Relaxed structures: Sc2Te3

One point defect at a time was put into Sc2Te3: Te vacancy (3-fold site); Sc vacancy. The perfect cell has 35 atoms. Its lattice was held, and the atoms relaxed.

A neutral Te vacancy (3-fold site) in Sc2Te3 (R-3m), 35-atom cell, spin-polarized, relaxed in PBE+D3(BJ) (VASP):
{"group": "R3", "cell": {"a": 10.747, "c": 29.846}, "sites": [["Sc", "3a", 0, 0, 0.6832], ["Sc", "3a", 0, 0, 0.8895], ["Sc", "9b", 0.0453, 0.8078, 0.3484], ["Sc", "9b", 0.0496, 0.8085, 0.5563], ["Sc", "9b", 0.1289, 0.4122, 0.6776], ["Sc", "9b", 0.1437, 0.4279, 0.8907], ["Te", "3a", 0, 0, 0.2866], ["Te", "3a", 0, 0, 0.5042], ["Te", "9b", 0.0464, 0.8112, 0.9537], ["Te", "9b", 0.0478, 0.8108, 0.1706], ["Te", "9b", 0.0533, 0.8093, 0.7352], ["Te", "9b", 0.1404, 0.4251, 0.0683], ["Te", "9b", 0.1419, 0.4293, 0.5035], ["Te", "9b", 0.1483, 0.4306, 0.2852]]}

A neutral Sc vacancy in Sc2Te3 (R-3m), 35-atom cell, spin-polarized, relaxed in PBE+D3(BJ) (VASP):
{"group": "R3", "cell": {"a": 10.747, "c": 29.846}, "sites": [["Sc", "3a", 0, 0, 0.8245], ["Sc", "9b", 0.0414, 0.8039, 0.4903], ["Sc", "9b", 0.0514, 0.809, 0.6997], ["Sc", "9b", 0.1428, 0.4246, 0.0331], ["Sc", "9b", 0.1438, 0.4302, 0.8234], ["Te", "3a", 0, 0, 0.2107], ["Te", "3a", 0, 0, 0.4284], ["Te", "3a", 0, 0, 0.6464], ["Te", "9b", 0.047, 0.8121, 0.0947], ["Te", "9b", 0.0491, 0.8102, 0.8773], ["Te", "9b", 0.0515, 0.8114, 0.3131], ["Te", "9b", 0.1387, 0.4294, 0.2107], ["Te", "9b", 0.1443, 0.4282, 0.4286], ["Te", "9b", 0.1493, 0.4377, 0.6485]]}
